Relaxed structures: MoReS4

In MoReS4, every S atom was replaced by Se or Te. Each began in the structure of MoReS4, and the atoms and the lattice relaxed within its symmetry.

MoReSe4 (P-6m2), spin-polarized, unstable to distortion according to a learned potential, relaxed in rVV10 (VASP):
{"group": "P-6m2", "cell": {"a": 3.392, "c": 12.922}, "sites": [["Mo", "1e", "2/3", "1/3", 0], ["Re", "1d", "1/3", "2/3", 0.5], ["Se", "2h", "1/3", "2/3", 0.1302], ["Se", "2i", "2/3", "1/3", 0.3726]]}

MoReTe4 (P-6m2), spin-polarized, unstable to distortion according to a learned potential, relaxed in rVV10 (VASP):
{"group": "P-6m2", "cell": {"a": 3.672, "c": 13.883}, "sites": [["Mo", "1e", "2/3", "1/3", 0], ["Re", "1d", "1/3", "2/3", 0.5], ["Te", "2h", "1/3", "2/3", 0.1298], ["Te", "2i", "2/3", "1/3", 0.3758]]}
